Relaxed structures: MgCd2STe2

Films of MgCd2STe2 with (010) faces were cut to different thicknesses. Each has the bulk's composition, and bare surfaces. Indices refer to the conventional cell of the ordered crystal (Imm2). The in-plane lattice was held at the bulk's, and all atoms relaxed.

MgCd2STe2 (Imm2), relaxed in HSE06:
{"group": "Imm2", "cell": {"a": 4.437, "b": 13.38, "c": 6.234}, "sites": [["Cd", "4d", 0, 0.346, 0.9798], ["Mg", "2a", 0, 0, 0.0431], ["S", "2b", 0, 0.5, 0.7339], ["Te", "4d", 0, 0.1611, 0.7567]]}

MgCd2STe2 (Imm2), relaxed in PBEsol:
{"group": "Imm2", "cell": {"a": 4.416, "b": 13.244, "c": 6.167}, "sites": [["Cd", "4d", 0, 0.3458, 0.9796], ["Mg", "2a", 0, 0, 0.0456], ["S", "2b", 0, 0.5, 0.735], ["Te", "4d", 0, 0.1614, 0.755]]}

The (010) surface of MgCd2STe2 (Imm2), 6.6 Å film, relaxed in HSE06:
6
Lattice="6.2343 0 0 0 4.4366 0 0 0 17.2761" pbc="T T F"
Te 4.667 2.218 6.267
Cd 6.118 0 6.977
S 1.814 0 8.638
Mg 3.112 2.218 8.638
Cd 6.118 0 10.299
Te 4.667 2.218 11.009

The (010) surface of MgCd2STe2 (Imm2), 6.6 Å film, relaxed in PBEsol:
6
Lattice="6.1666 0 0 0 4.4163 0 0 0 17.2761" pbc="T T F"
Te 4.624 2.208 6.264
Cd 6.031 0 7.03
S 1.808 0 8.638
Mg 3.091 2.208 8.638
Cd 6.031 0 10.246
Te 4.624 2.208 11.012

The (010) surface of MgCd2STe2 (Imm2), 6.6 Å film, relaxed in r2SCAN:
6
Lattice="6.2249 0 0 0 4.4359 0 0 0 17.2761" pbc="T T F"
Te 4.661 2.218 6.265
Cd 6.1 0 7.001
S 1.827 0 8.638
Mg 3.108 2.218 8.638
Cd 6.1 0 10.275
Te 4.661 2.218 11.012

The (010) surface of MgCd2STe2 (Imm2), 13.2 Å film, relaxed in HSE06:
12
Lattice="6.2343 0 0 0 4.4366 0 0 0 23.8986" pbc="T T F"
Te 4.613 2.218 6.217
Cd 5.96 0 7.117
Mg 2.954 2.218 8.456
S 1.739 0 8.637
Te 4.737 2.218 10.678
Cd 0.259 0 10.765
Cd 3.376 2.218 13.134
Te 1.62 0 13.22
S 4.856 2.218 15.262
Mg 6.071 0 15.443
Cd 2.842 2.218 16.781
Te 1.496 0 17.682

The (010) surface of MgCd2STe2 (Imm2), 13.2 Å film, relaxed in PBEsol:
12
Lattice="6.1666 0 0 0 4.4163 0 0 0 23.8986" pbc="T T F"
Te 4.577 2.208 6.257
Cd 5.867 0 7.216
Mg 2.916 2.208 8.484
S 1.725 0 8.68
Te 4.697 2.208 10.691
Cd 0.258 0 10.781
Cd 3.342 2.208 13.117
Te 1.614 0 13.207
S 4.808 2.208 15.218
Mg 6 0 15.414
Cd 2.784 2.208 16.683
Te 1.494 0 17.641

The (010) surface of MgCd2STe2 (Imm2), 13.2 Å film, relaxed in r2SCAN:
12
Lattice="6.2249 0 0 0 4.4359 0 0 0 23.8986" pbc="T T F"
Te 4.607 2.218 6.214
Cd 5.935 0 7.147
Mg 2.945 2.218 8.453
S 1.744 0 8.642
Te 4.734 2.218 10.672
Cd 0.266 0 10.77
Cd 3.379 2.218 13.129
Te 1.621 0 13.226
S 4.857 2.218 15.257
Mg 6.058 0 15.445
Cd 2.822 2.218 16.752
Te 1.495 0 17.684

The (010) surface of MgCd2STe2 (Imm2), 19.9 Å film, relaxed in HSE06:
18
Lattice="6.2343 0 0 0 4.4366 0 0 0 30.5211" pbc="T T F"
Te 4.572 2.218 6.187
Cd 5.928 0 7.067
Mg 2.925 2.218 8.436
S 1.705 0 8.588
Cd 0.205 0 10.692
Te 4.687 2.218 10.678
Te 1.602 0 13.13
Cd 3.335 2.218 13.171
Mg 6.027 0 15.261
S 4.842 2.218 15.261
Cd 3.335 2.218 17.35
Te 1.602 0 17.391
Cd 0.205 0 19.829
Te 4.687 2.218 19.843
S 1.705 0 21.933
Mg 2.925 2.218 22.085
Cd 5.928 0 23.454
Te 4.572 2.218 24.334

The (010) surface of MgCd2STe2 (Imm2), 19.9 Å film, relaxed in PBEsol:
18
Lattice="6.1666 0 0 0 4.4163 0 0 0 30.5211" pbc="T T F"
Te 4.536 2.208 6.261
Cd 5.837 0 7.199
Mg 2.89 2.208 8.501
S 1.693 0 8.663
Cd 0.205 0 10.74
Te 4.647 2.208 10.729
Te 1.594 0 13.15
Cd 3.299 2.208 13.189
Mg 5.943 0 15.261
S 4.78 2.208 15.261
Cd 3.299 2.208 17.332
Te 1.594 0 17.371
Cd 0.205 0 19.781
Te 4.647 2.208 19.792
S 1.693 0 21.858
Mg 2.89 2.208 22.02
Cd 5.837 0 23.322
Te 4.536 2.208 24.26

The (010) surface of MgCd2STe2 (Imm2), 19.9 Å film, relaxed in r2SCAN:
18
Lattice="6.2249 0 0 0 4.4359 0 0 0 30.5211" pbc="T T F"
Te 4.565 2.218 6.185
Cd 5.903 0 7.096
Mg 2.916 2.218 8.434
S 1.71 0 8.592
Cd 0.209 0 10.694
Te 4.681 2.218 10.674
Te 1.601 0 13.133
Cd 3.335 2.218 13.168
Mg 6.013 0 15.261
S 4.839 2.218 15.261
Te 1.601 0 17.388
Cd 3.335 2.218 17.353
Cd 0.209 0 19.827
Te 4.681 2.218 19.847
S 1.71 0 21.929
Mg 2.916 2.218 22.087
Cd 5.903 0 23.425
Te 4.565 2.218 24.336
